Orthorhombic Ca2FeTl2O6 from first principles

The starting structure is that of Tl2Ba2CuO6 (Cmce), with Cu replaced by Fe, and Ba replaced by Ca.

VASP relaxed the atoms and the lattice in PBE+U, with PBE PAW potentials (O, Ca_pv, Fe_pv, Tl_d), a 520 eV cutoff, Gaussian smearing of 0.05 eV, U = 5.3 eV on Fe d and 4×4×4 k-points along the computed cell's own vectors. r2SCAN was run once at that geometry, with no U, from the same starting spins. The spins are collinear and spin–orbit coupling is left out, so no moment has an orbital part. An atom's moment is the part within a sphere round it, so the atoms' moments needn't add up to the cell's. In a test, such moments on V to Ni lay typically 0.2 to 0.4 μB from measured ordered moments. In a test, a search of spin orders like the one below ended with antiparallel spins for three in four known antiferromagnets, and with parallel ones for seven in eight ferromagnets.

Computing times, on virtual CPUs of a shared Intel Xeon server
Method | k-points | Work | Runs | Total CPU time
PBE+U (VASP) | 4×4×4 | 1 cell of 22 atoms, relaxed | 6 | 4.8 h
r2SCAN (VASP) | 4×4×4 | 1 cell of 22 atoms, fixed geometry | 1 | 3.2 h
A total includes any relaxation, mostly from another method's geometry, and further runs for band edges, spin states, other properties or references, whose cells and meshes can differ.

A machine-learned potential finds that the relaxed structure, once disturbed, distorts and gains about 21 meV per atom or more. In a metal, r2SCAN tends to overstate moments. The PBE+U formation energy is against the pure elements, each relaxed by the same method but with no U on Fe. It includes the fitted corrections of Wang et al. (2021) that the Materials Project uses: −0.687 eV for each O and −2.256 eV for each Fe. In a test on known compounds, such values lay typically 0.05 eV per atom from measured enthalpies, and over 0.18 in one case of ten. It doesn't show whether the crystal is stable against other compounds.

The crystal is orthorhombic (Cmce). Its 22-atom cell in JSON:
{"lattice_angstrom": [[5.391, 0.0, 0.0], [0.0, 0.0, 5.7553], [2.6955, -10.2784, 0.0]], "species": ["O", "O", "O", "O", "O", "O", "O", "O", "O", "O", "O", "O", "Ca", "Ca", "Ca", "Ca", "Fe", "Fe", "Tl", "Tl", "Tl", "Tl"], "fractional": [[0.1962, 0.5649, 0.6075], [0.8038, 0.4351, 0.3925], [0.3038, 0.0649, 0.3925], [0.6962, 0.9351, 0.6075], [0.4015, 0.5795, 0.1969], [0.5985, 0.4205, 0.8031], [0.0985, 0.0795, 0.8031], [0.9015, 0.9205, 0.1969], [0.7376, 0.25, 0.0249], [0.7624, 0.75, 0.9751], [0.2376, 0.25, 0.0249], [0.2624, 0.75, 0.9751], [0.9213, 0.5251, 0.1574], [0.0787, 0.4749, 0.8426], [0.5787, 0.0251, 0.8426], [0.4213, 0.9749, 0.1574], [0.5, 0.5, 0.0], [0.0, 0.0, 0.0], [0.3024, 0.4632, 0.3951], [0.6976, 0.5368, 0.6049], [0.1976, 0.9632, 0.6049], [0.8024, 0.0368, 0.3951]]}

Spin moments in μB, in the same order of atoms:
PBE+U: −0.01 −0.01 0.01 0.01 0.01 0.01 −0.01 −0.01 0.00 0.00 0.00 0.00 −0.01 −0.01 0.01 0.01 4.17 −4.17 −0.02 −0.02 0.02 0.02
r2SCAN: −0.01 −0.01 0.01 0.01 0.01 0.01 −0.01 −0.01 0.00 0.00 0.00 0.00 −0.01 −0.01 0.01 0.01 3.90 −3.90 −0.03 −0.03 0.03 0.03

Property | Method and value
Net spin moment of the 22-atom cell | PBE+U gives 0.00 μB, r2SCAN gives 0.00 μB
Formation energy | PBE+U gives −1.957 eV/atom
Volume | PBE+U gives 14.50 Å³ per atom

In PBE+U the state given has antiparallel spins that cancel, and no gap or one of under 0.1 eV. Its spins started with sizes of 5 μB on Fe. The crystal was first relaxed from a start with parallel spins, and one other pattern of signs was then tried at that geometry. That lay 136 meV per atom of Fe below the first state, so it was relaxed in its turn and is the one given. The first had parallel spins, with a net moment of 9.17 μB for this cell. An order that wasn't tried may lie lower. The relaxation kept the symmetry of the atoms and their starting spins. Any distortions of under 0.02 Å were then averaged out.